Relaxed structures: AuAgIn

Films of AuAgIn with (110) faces were cut to different thicknesses. Each has the bulk's composition, and bare surfaces. The in-plane lattice was held at the bulk's, and all atoms relaxed.

AuAgIn (I4mm), relaxed in PBEsol:
{"group": "I4mm", "cell": {"a": 3.17, "c": 11.049}, "sites": [["Ag", "2a", 0, 0, 0.6633], ["Au", "2a", 0, 0, 0.0011], ["In", "2a", 0, 0, 0.3355]]}

The (110) surface of AuAgIn (I4mm), 4.5 Å film, relaxed in PBEsol:
6
Lattice="5.9669 0.0026 0 -1.6838 4.1517 0 0 0 15.241" pbc="T T F"
In 1.641 0.666 6.268
Au -0.767 2.106 6.57
Ag 2.567 3.458 6.686
Ag 3.409 1.382 8.555
Au 0.075 0.03 8.671
In 0.8 2.742 8.973

The (110) surface of AuAgIn (I4mm), 6.7 Å film, relaxed in PBEsol:
9
Lattice="5.9669 0.0026 0 -1.6838 4.1517 0 0 0 17.482" pbc="T T F"
In 1.615 0.655 6.246
Au -0.831 2.08 6.607
Ag 2.626 3.482 6.641
Au 0.086 0.035 8.741
Ag 3.387 1.374 8.741
In 0.872 2.771 8.741
Ag 2.626 3.482 10.841
Au -0.831 2.08 10.875
In 1.615 0.655 11.236

The (110) surface of AuAgIn (I4mm), 9.0 Å film, relaxed in PBEsol:
12
Lattice="5.9669 0.0026 0 -1.6838 4.1517 0 0 0 19.723" pbc="T T F"
In 1.586 0.643 6.196
Au -0.811 2.088 6.579
Ag 2.652 3.493 6.636
Ag 3.41 1.383 8.678
In 0.871 2.771 8.711
Au 0.016 0.006 8.84
Au -0.826 2.082 10.883
In 1.713 0.695 11.012
Ag 2.568 3.459 11.045
Au 0.031 0.012 13.144
Ag 3.494 1.417 13.087
In 0.744 2.719 13.527

The (110) surface of AuAgIn (I4mm), 11.2 Å film, relaxed in PBEsol:
15
Lattice="5.9669 0.0026 0 -1.6838 4.1517 0 0 0 21.964" pbc="T T F"
In 1.571 0.637 6.109
Au -0.83 2.081 6.482
Ag 2.68 3.504 6.656
Ag 3.43 1.391 8.637
In 0.821 2.75 8.647
Au 0.04 0.016 8.883
In 1.771 0.718 10.982
Au 5.091 2.065 10.982
Ag 2.569 3.459 10.982
Au 0.04 0.016 13.081
Ag 3.43 1.391 13.327
In 0.821 2.75 13.317
Ag 2.68 3.504 15.308
Au -0.83 2.081 15.482
In 1.571 0.637 15.855
